Relaxed structures: Ba3Ga2Al3

In Ba3Ga2Al3, one Ba atom in 12 (14-fold site) was replaced by K or La. All runs used one cell of 32 atoms, in which the atoms and the lattice relaxed.

Ba3Ga2Al3 (P63/mmc), relaxed in r2SCAN:
{"group": "P6_3/mmc", "cell": {"a": 5.943, "c": 14.745}, "sites": [["Al", "6h", 0.1593, 0.3186, 0.25], ["Ba", "2a", 0, 0, 0], ["Ba", "4f", "1/3", "2/3", 0.623], ["Ga", "4f", "1/3", "2/3", 0.1144]]}

Ba3Ga2Al3 (P63/mmc), relaxed in PBEsol:
{"group": "P6_3/mmc", "cell": {"a": 5.879, "c": 14.439}, "sites": [["Al", "6h", 0.159, 0.3179, 0.25], ["Ba", "2a", 0, 0, 0], ["Ba", "4f", "1/3", "2/3", 0.6237], ["Ga", "4f", "1/3", "2/3", 0.1112]]}

K substituting for Ba (14-fold site) in Ba3Ga2Al3 (P63/mmc), 1 in 12, relaxed in r2SCAN:
32
Lattice="5.9515 0 0 -2.9757 5.1541 0 0 0 29.386" pbc="T T T"
Ba 0 0 0.308
Ga 2.976 1.718 1.702
K 0 3.436 1.75
Al 1.413 0.816 3.662
Al 4.538 0.816 3.662
Al 2.976 3.523 3.662
Ba 0 3.436 5.511
Ga 2.976 1.718 5.628
Ba 0 0 7.162
Ga 0 3.436 9.011
Ba 2.976 1.718 9.13
Al 0 1.645 11.011
Al -1.551 4.332 11.011
Al 1.551 4.332 11.011
Ba 2.976 1.718 12.875
Ga 0 3.436 13.015
Ba 0 0 14.613
Ga 2.976 1.718 16.384
Ba 0 3.436 16.506
Al 1.423 0.822 18.383
Al 4.528 0.822 18.383
Al 2.976 3.511 18.383
Ba 0 3.436 20.249
Ga 2.976 1.718 20.385
Ba 0 0 22.021
Ga 0 3.436 23.757
Ba 2.976 1.718 23.874
Al 0 1.616 25.719
Al -1.576 4.346 25.719
Al 1.576 4.346 25.719
Ba 2.976 1.718 27.615
Ga 0 3.436 27.66

K substituting for Ba (14-fold site) in Ba3Ga2Al3 (P63/mmc), 1 in 12, relaxed in PBEsol:
32
Lattice="5.8936 0 0 -2.9468 5.104 0 0 0 28.7354" pbc="T T T"
Ba 0 0 0.217
Ga 2.947 1.701 1.617
K 0 3.403 1.721
Al 1.394 0.805 3.58
Al 4.499 0.805 3.58
Al 2.947 3.494 3.58
Ba 0 3.403 5.392
Ga 2.947 1.701 5.547
Ba 0 0 7.053
Ga 0 3.403 8.77
Ba 2.947 1.701 8.943
Al 0 1.62 10.768
Al -1.544 4.294 10.768
Al 1.544 4.294 10.768
Ba 2.947 1.701 12.581
Ga 0 3.403 12.767
Ba 0 0 14.323
Ga 2.947 1.701 15.975
Ba 0 3.403 16.148
Al 1.404 0.811 17.976
Al 4.489 0.811 17.976
Al 2.947 3.483 17.976
Ba 0 3.403 19.801
Ga 2.947 1.701 19.978
Ba 0 0 21.514
Ga 0 3.403 23.187
Ba 2.947 1.701 23.353
Al 0 1.598 25.154
Al -1.563 4.305 25.154
Al 1.563 4.305 25.154
Ba 2.947 1.701 26.978
Ga 0 3.403 27.1

La substituting for Ba (14-fold site) in Ba3Ga2Al3 (P63/mmc), 1 in 12, relaxed in r2SCAN:
32
Lattice="5.8839 0 0 -2.9419 5.0956 0 0 0 29.5489" pbc="T T T"
Ga 2.942 1.699 1.542
La 0 3.397 1.846
Al 1.428 0.825 3.57
Al 4.455 0.825 3.57
Al 2.942 3.446 3.57
Ba 0 3.397 5.532
Ga 2.942 1.699 5.64
Ba 0 0 7.515
Ga 0 3.397 9.03
Ba 2.942 1.699 9.161
Al 0 1.636 11.058
Al -1.525 4.278 11.058
Al 1.525 4.278 11.058
Ba 2.942 1.699 12.955
Ga 0 3.397 13.079
Ba 0 0 14.801
Ga 2.942 1.699 16.47
Ba 0 3.397 16.595
Al 1.417 0.818 18.495
Al 4.467 0.818 18.495
Al 2.942 3.459 18.495
Ba 0 3.397 20.397
Ga 2.942 1.699 20.519
Ba 0 0 22.117
Ga 0 3.397 23.915
Ba 2.942 1.699 24.033
Al 0 1.644 25.938
Al -1.518 4.273 25.938
Al 1.518 4.273 25.938
Ba 2.942 1.699 27.779
Ga 0 3.397 28.014
Ba 0 0 29.433

La substituting for Ba (14-fold site) in Ba3Ga2Al3 (P63/mmc), 1 in 12, relaxed in PBEsol:
32
Lattice="5.8199 0 0 -2.91 5.0402 0 0 0 28.9748" pbc="T T T"
Ga 2.91 1.68 1.489
La 0 3.36 1.824
Al 1.406 0.812 3.513
Al 4.414 0.812 3.513
Al 2.91 3.416 3.513
Ba 0 3.36 5.414
Ga 2.91 1.68 5.585
Ba 0 0 7.375
Ga 0 3.36 8.808
Ba 2.91 1.68 8.994
Al 0 1.615 10.842
Al -1.511 4.233 10.842
Al 1.511 4.233 10.842
Ba 2.91 1.68 12.69
Ga 0 3.36 12.87
Ba 0 0 14.523
Ga 2.91 1.68 16.1
Ba 0 3.36 16.278
Al 1.398 0.807 18.131
Al 4.422 0.807 18.131
Al 2.91 3.426 18.131
Ba 0 3.36 19.988
Ga 2.91 1.68 20.162
Ba 0 0 21.657
Ga 0 3.36 23.396
Ba 2.91 1.68 23.572
Al 0 1.625 25.431
Al -1.503 4.228 25.431
Al 1.503 4.228 25.431
Ba 2.91 1.68 27.227
Ga 0 3.36 27.519
Ba 0 0 28.863
